Relaxed structures: K2MnPI

Biaxial strain was applied to K2MnPI in the (100) plane. Positive strain is tensile. Indices refer to the conventional cell of the ordered crystal (Ima2). The atoms and the rest of the lattice relaxed, so that the only stress is the imposed one.

K2MnPI (Ima2), +1% biaxial strain in the (100) plane, spin-polarized, not the ground state, relaxed in PBE:
{"group": "Ima2", "cell": {"a": 6.654, "b": 7.687, "c": 13.669}, "sites": [["I", "4b", 0.25, 0.7031, 0.3685], ["K", "4b", 0.25, 0.1906, 0.4051], ["K", "4b", 0.25, 0.6287, 0.623], ["Mn", "4a", 0, 0, 0.7002], ["P", "4b", 0.25, 0.2026, 0.6532]]}

K2MnPI (Ima2), +2% biaxial strain in the (100) plane, spin-polarized, not the ground state, relaxed in PBE:
{"group": "Ima2", "cell": {"a": 6.615, "b": 7.763, "c": 13.804}, "sites": [["I", "4b", 0.25, 0.7017, 0.3682], ["K", "4b", 0.25, 0.1907, 0.4055], ["K", "4b", 0.25, 0.629, 0.6232], ["Mn", "4a", 0, 0, 0.6998], ["P", "4b", 0.25, 0.2025, 0.6533]]}

K2MnPI (Ima2), +3% biaxial strain in the (100) plane, spin-polarized, not the ground state, relaxed in PBE:
{"group": "Ima2", "cell": {"a": 6.577, "b": 7.84, "c": 13.94}, "sites": [["I", "4b", 0.25, 0.7003, 0.3679], ["K", "4b", 0.25, 0.191, 0.4061], ["K", "4b", 0.25, 0.6294, 0.6235], ["Mn", "4a", 0, 0, 0.6992], ["P", "4b", 0.25, 0.2023, 0.6533]]}

K2MnPI (Ima2), +3% biaxial strain in the (100) plane, other dimensions held, spin-polarized, not the ground state, relaxed in PBE:
{"group": "Ima2", "cell": {"a": 6.696, "b": 7.84, "c": 13.94}, "sites": [["I", "4b", 0.25, 0.7032, 0.3684], ["K", "4b", 0.25, 0.1948, 0.4052], ["K", "4b", 0.25, 0.6291, 0.6241], ["Mn", "4a", 0, 0, 0.6987], ["P", "4b", 0.25, 0.1994, 0.6537]]}
